NiMn3O7 (R-3)

The starting structure is that of ZnMn3O7 (R-3), with Zn replaced by Ni.

Method
VASP relaxed the atoms and the lattice in PBE+U, with PBE PAW potentials (O, Mn_pv, Ni_pv), a 520 eV cutoff, Gaussian smearing of 0.05 eV, U = 3.9 eV on Mn d, U = 6.2 eV on Ni d and 4×4×4 k-points along the computed cell's own vectors. r2SCAN was run once at that geometry, with no U, from the same starting spins. The spins are collinear and spin–orbit coupling is left out, so no moment has an orbital part. An atom's moment is the part within a sphere round it, so the atoms' moments needn't add up to the cell's. In a test, such moments on V to Ni lay typically 0.2 to 0.4 μB from measured ordered moments. In a test, a search of spin orders like the one below ended with antiparallel spins for three in four known antiferromagnets, and with parallel ones for seven in eight ferromagnets.

Computing times, on virtual CPUs of a shared Intel Xeon server
Method | k-points | Work | Runs | Total CPU time
PBE+U (VASP) | 4×4×4 | 1 cell of 22 atoms, relaxed | 12 | 4.2 h
r2SCAN (VASP) | 4×4×4 | 1 cell of 22 atoms, fixed geometry | 1 | 45 min
A total includes any relaxation, mostly from another method's geometry, and further runs for band edges, spin states, other properties or references, whose cells and meshes can differ.

A machine-learned potential finds that the relaxed structure, once disturbed, distorts and gains about 17 meV per atom or more. The PBE+U formation energy is against the pure elements, each relaxed by the same method but with no U on Mn or Ni. It includes the fitted corrections of Wang et al. (2021) that the Materials Project uses: −0.687 eV for each O, −1.668 eV for each Mn and −2.541 eV for each Ni. In a test on known compounds, such values lay typically 0.05 eV per atom from measured enthalpies, and over 0.18 in one case of ten. It doesn't show whether the crystal is stable against other compounds.

Structure
The crystal is trigonal, R-3 (No. 148, hexagonal axes), with a = 7.654 Å, c = 14.731 Å. These and the sites are of the conventional cell, and the computed one has 22 atoms.

Element | Site | Position | Spin moment in PBE+U (μB) | Spin moment in r2SCAN (μB)
O | 18f | 0.0955, 0.6219, 0.0655 | −0.10 | −0.01
O | 18f | 0.2560, 0.0524, 0.0715 | −0.10 | −0.07
O | 6c | 0, 0, 0.2650 | −0.10 | −0.04
Mn | 18f | 0.1389, 0.4217, 0.0009 | 3.16 | 2.94
Ni | 6c | 0, 0, 0.1249 | −1.79 | −1.65

Results
Net spin moment of the 22-atom cell: PBE+U gives 14.00 μB, r2SCAN gives 14.00 μB
Formation energy: PBE+U gives −1.699 eV/atom
Volume: PBE+U gives 11.32 Å³ per atom

In PBE+U the state given has antiparallel spins that don't cancel, and a gap at the computed k-points. Its spins started with sizes of 5 μB on Mn and 1 μB on Ni. The crystal was first relaxed from a start with parallel spins, and two other patterns of signs were then tried at that geometry. The lower lay 27 meV per atom of Mn or Ni below the first state, so it was relaxed in its turn and is the one given. The first had parallel spins, with a net moment of 22.00 μB for this cell. An order that wasn't tried may lie lower. The relaxation kept the symmetry of the atoms and their starting spins. Any distortions of under 0.02 Å were then averaged out.